Orthorhombic WNb2Pt from first principles

This crystal was built from WMo2Pt (Amm2; itself made from Mo3Pt by substitution) by replacing Mo by Nb.

How was it computed?
r2SCAN: meta-GGA DFT (VASP), gave the structure
HSE06: hybrid DFT (VASP), at the r2SCAN geometry
PBEsol: plane-wave DFT (VASP), relaxed for itself
PET-MAD-S 1.6: machine-learned potential, relaxed for itself

Computing times, on virtual CPUs of a shared AMD EPYC server
Method | k-points | One run
r2SCAN (VASP) | 9×6×6 | not given
r2SCAN (GPAW) | 9×6×6 | 3.8 min on 8 CPUs
PBEsol (VASP) | 9×6×6 | not given
TPSS (VASP) | 9×6×6 | not given
HSE06 (VASP) | 8×6×6 | not given
HSE03 (VASP) | 8×6×6 | not given
PET-MAD-S 1.6 | n/a | under 1 s on 1 CPU
One run is the wall time to compute the 8-atom cell from scratch, at fixed geometry with those k-points, plus any analysis of its bands, orbitals and charges, which differs between methods. HSE06 (VASP) takes its exact exchange from every second k-point along each axis. HSE03 (VASP) takes its exact exchange from every second k-point along each axis.

The cell's proportions changed by 27% as it relaxed. A machine-learned potential finds that this structure, once disturbed, distorts and gains at least 29 meV per atom. HSE06 tends to make a metal's bands too wide and its moments too large, so a GGA is often nearer to measurement. The density of states is a broadened average over interpolated bands, and can be 20% or more from the value at the Fermi level itself.

Where are the atoms?
The crystal is orthorhombic, Amm2 (No. 38), with a = 4.351 Å, b = 8.858 Å, c = 6.932 Å. Its sites are Nb 4e (1/2, 0.254, 0.500), 2a (0, 0, 0.507), 2b (1/2, 0, 0.245); W 2b (1/2, 0, 0.753), 2a (0, 0, 0.989); Pt 4d (0, 0.246, 0.253).

What does the calculation predict?
Formation energy (eV/atom): r2SCAN gives −0.209, PBEsol gives −0.200, PET-MAD-S 1.6 gives −0.212
Volume per atom (Å³): r2SCAN gives 16.70, PBEsol gives 16.35, PET-MAD-S 1.6 gives 16.82
Density of states at E_F (states/eV per atom): r2SCAN gives 0.96, HSE06 gives 0.69, PBEsol gives 1.00

It has no band gap in r2SCAN, and the states at the Fermi level are mainly Nb d and Pt d. It has none in HSE06 or HSE03 either.

What is known of its stability?
At 0 K, PET-MAD-S 1.6 finds it unstable, with imaginary vibration at the zone centre (down to 67i cm⁻¹).